Relaxed structures: Mo2Se3Te

Sheets with different numbers of (100) layers were taken from layered Mo2Se3Te, stacked as in the bulk. Indices refer to the conventional cell of the ordered crystal (C2/m). On the hexagonal axes of the simpler crystal in which Se and Te aren't told apart, (100) is of the type {0001}. Each sheet stands free in vacuum, and its atoms and in-plane lattice relaxed.

Mo2Se3Te (C2/m), relaxed in rVV10 (our DFT code):
{"group": "C2/m", "cell": {"a": 27.497, "b": 3.417, "c": 5.903, "beta": 101.32}, "sites": [["Mo", "4i", 0.1295, 0.5, 0.9691], ["Mo", "4i", 0.1299, 0, 0.4773], ["Se", "4i", 0.0678, 0, 0.7494], ["Se", "4i", 0.1906, 0.5, 0.3612], ["Se", "4i", 0.192, 0, 0.8648], ["Te", "4i", 0.059, 0.5, 0.2427]]}

Mo2Se3Te (C2/m), relaxed in r2SCAN+D3(BJ) (our DFT code):
{"group": "C2/m", "cell": {"a": 27.272, "b": 3.358, "c": 5.806, "beta": 101.3}, "sites": [["Mo", "4i", 0.1295, 0.5, 0.9685], ["Mo", "4i", 0.1298, 0, 0.4767], ["Se", "4i", 0.0683, 0, 0.749], ["Se", "4i", 0.1899, 0.5, 0.3603], ["Se", "4i", 0.1914, 0, 0.864], ["Te", "4i", 0.0597, 0.5, 0.2421]]}

Mo2Se3Te (C2/m), relaxed in optB88-vdW (CP2K):
{"group": "C2/m", "cell": {"a": 27.77, "b": 3.415, "c": 5.895, "beta": 100.94}, "sites": [["Mo", "4i", 0.1299, 0.5, 0.9713], ["Mo", "4i", 0.1302, 0, 0.4798], ["Se", "4i", 0.0693, 0, 0.7543], ["Se", "4i", 0.1898, 0.5, 0.3617], ["Se", "4i", 0.1914, 0, 0.8648], ["Te", "4i", 0.0601, 0.5, 0.247]]}

A sheet of Mo2Se3Te (C2/m), 1 layer, relaxed in HSE06+D3 (VASP):
6
Lattice="5.7399 0 0 0 3.3205 0 0 0 16.5858" pbc="T T F"
Te 4.663 1.66 6.536
Se 1.789 0 6.765
Mo 3.682 0 8.405
Mo 0.856 1.66 8.403
Se 4.664 1.66 10.014
Se 1.785 0 10.054

A sheet of Mo2Se3Te (C2/m), 1 layer, relaxed in rVV10 (our DFT code):
6
Lattice="5.896 0 0 0 3.4116 0 0 0 16.5858" pbc="T T F"
Te 4.789 1.706 6.499
Se 1.838 0 6.735
Mo 3.78 0 8.407
Mo 0.881 1.706 8.403
Se 4.792 1.706 10.045
Se 1.833 0 10.089

A sheet of Mo2Se3Te (C2/m), 1 layer, relaxed in r2SCAN+D3(BJ) (our DFT code):
6
Lattice="5.8125 0 0 0 3.3618 0 0 0 16.5858" pbc="T T F"
Te 4.722 1.681 6.532
Se 1.812 0 6.765
Mo 3.727 0 8.405
Mo 0.868 1.681 8.403
Se 4.724 1.681 10.014
Se 1.807 0 10.058

A sheet of Mo2Se3Te (C2/m), 1 layer, relaxed in optB88-vdW (CP2K):
6
Lattice="5.8853 0 0 0 3.4081 0 0 0 16.5858" pbc="T T F"
Te 4.781 1.704 6.499
Se 1.835 0 6.749
Mo 3.772 0 8.407
Mo 0.881 1.704 8.406
Se 4.781 1.704 10.035
Se 1.831 0 10.083

A sheet of Mo2Se3Te (C2/m), 2 layers, relaxed in HSE06+D3 (VASP):
12
Lattice="5.7376 0 0 0 3.3194 0 0 0 23.2969" pbc="T T F"
Te 4.662 1.66 6.529
Se 1.79 0 6.758
Mo 3.682 0 8.397
Mo 0.857 1.66 8.395
Se 1.786 0 10.044
Se 4.664 1.66 10.006
Se 3.696 0 13.291
Se 0.837 1.66 13.252
Mo 1.765 0 14.902
Mo 4.678 1.66 14.9
Se 0.832 1.66 16.539
Te 3.698 0 16.768

A sheet of Mo2Se3Te (C2/m), 2 layers, relaxed in rVV10 (our DFT code):
12
Lattice="5.8997 0 0 0 3.4138 0 0 0 23.2969" pbc="T T F"
Te 4.794 1.707 6.494
Se 1.841 0 6.729
Mo 3.784 0 8.4
Mo 0.883 1.707 8.397
Se 4.796 1.707 10.04
Se 1.836 0 10.082
Se 0.86 1.707 13.215
Se 3.8 0 13.257
Mo 1.814 0 14.9
Mo 4.812 1.707 14.897
Se 0.855 1.707 16.567
Te 3.802 0 16.803

A sheet of Mo2Se3Te (C2/m), 2 layers, relaxed in r2SCAN+D3(BJ) (our DFT code):
12
Lattice="5.81 0 0 0 3.3605 0 0 0 23.2969" pbc="T T F"
Te 4.721 1.68 6.551
Se 1.813 0 6.784
Mo 3.726 0 8.424
Mo 0.869 1.68 8.422
Se 4.722 1.68 10.034
Se 1.808 0 10.075
Se 0.848 1.68 13.222
Se 3.743 0 13.263
Mo 1.787 0 14.875
Mo 4.739 1.68 14.873
Se 0.843 1.68 16.512
Te 3.744 0 16.745

A sheet of Mo2Se3Te (C2/m), 2 layers, relaxed in optB88-vdW (CP2K):
12
Lattice="5.8908 0 0 0 3.4115 0 0 0 23.2969" pbc="T T F"
Te 4.786 1.706 6.469
Se 1.838 0 6.718
Mo 3.777 0 8.376
Mo 0.882 1.706 8.374
Se 1.834 0 10.049
Se 4.786 1.706 10.004
Se 0.858 1.706 13.247
Se 3.797 0 13.293
Mo 1.81 0 14.923
Mo 4.806 1.706 14.921
Se 0.854 1.706 16.579
Te 3.797 0 16.828
